SbFeNi2O6 (P21/c)

The starting structure is that of Mn2SbFeO6 (P21/c), with Mn replaced by Ni.

Method
VASP relaxed the atoms and the lattice in PBE+U, with PBE PAW potentials (O, Fe_pv, Ni_pv, Sb), a 520 eV cutoff, Gaussian smearing of 0.05 eV, U = 5.3 eV on Fe d, U = 6.2 eV on Ni d and 5×4×3 k-points along the computed cell's own vectors. r2SCAN was run once at that geometry, with no U, from the same starting spins. The spins are collinear and spin–orbit coupling is left out, so no moment has an orbital part. An atom's moment is the part within a sphere round it, so the atoms' moments needn't add up to the cell's. In a test, such moments on V to Ni lay typically 0.2 to 0.4 μB from measured ordered moments. In a test, a search of spin orders like the one below ended with antiparallel spins for three in four known antiferromagnets, and with parallel ones for seven in eight ferromagnets.

Computing times, on virtual CPUs of a shared server
Method | k-points | Work | Runs | Total CPU time
PBE+U (VASP) | 5×4×3 | 1 cell of 20 atoms, relaxed | 12 | 6.1 h
r2SCAN (VASP) | 5×4×3 | 1 cell of 20 atoms, fixed geometry | 1 | 86 min
A total includes any relaxation, mostly from another method's geometry, and further runs for band edges, spin states, other properties or references, whose cells and meshes can differ.

The PBE+U formation energy is against the pure elements, each relaxed by the same method but with no U on Fe or Ni. It includes the fitted corrections of Wang et al. (2021) that the Materials Project uses: −0.687 eV for each O, −2.256 eV for each Fe and −2.541 eV for each Ni. In a test on known compounds, such values lay typically 0.05 eV per atom from measured enthalpies, and over 0.18 in one case of ten. It doesn't show whether the crystal is stable against other compounds.

Results
Property | Method and value
Net spin moment of the 20-atom cell | PBE+U gives 2.00 μB, r2SCAN gives 2.00 μB
Formation energy | PBE+U gives −1.529 eV/atom
Volume | PBE+U gives 10.66 Å³ per atom

In PBE+U the state given has antiparallel spins that don't cancel, and a gap at the computed k-points. Its spins started with sizes of 5 μB on Fe and 1 μB on Ni. The crystal was first relaxed from a start with parallel spins, and two other patterns of signs were then tried at that geometry. The lower lay 15 meV per atom of Fe or Ni below the first state, so it was relaxed in its turn and is the one given. The first had parallel spins, with a net moment of 18.00 μB for this cell. An order that wasn't tried may lie lower. The relaxation kept the symmetry of the atoms and their starting spins. Any distortions of under 0.02 Å were then averaged out.

Structure
The crystal is monoclinic (P21/c). Its 20-atom cell in POSCAR format:
SbFeNi2O6
1.0
5.2264 0 0.0274
0 5.3191 0
-5.1401 0 7.6441
O Fe Ni Sb
12 2 4 2
Direct
0.3718 0.6816 0.0421
0.3718 0.8184 0.5421
0.6282 0.3184 0.9579
0.6282 0.1816 0.4579
0.7195 0.6943 0.4043
0.7195 0.8057 0.9043
0.2805 0.3057 0.5957
0.2805 0.1943 0.0957
0.1041 0.5839 0.2392
0.1041 0.9161 0.7392
0.8959 0.4161 0.7608
0.8959 0.0839 0.2608
0.5 0 0
0.5 0.5 0.5
0.2915 0.9479 0.2899
0.2915 0.5521 0.7899
0.7085 0.0521 0.7101
0.7085 0.4479 0.2101
0 0 0.5
0 0.5 0

Spin moments in μB, in the same order of atoms:
PBE+U: 0.03 0.03 0.03 0.03 0.04 0.04 0.04 0.04 0.02 0.02 0.02 0.02 4.30 4.30 −1.78 −1.78 −1.78 −1.78 0.02 0.02
r2SCAN: 0.01 0.01 0.01 0.01 0.03 0.03 0.03 0.03 0.00 0.00 0.00 0.00 4.12 4.12 −1.64 −1.64 −1.64 −1.64 0.03 0.03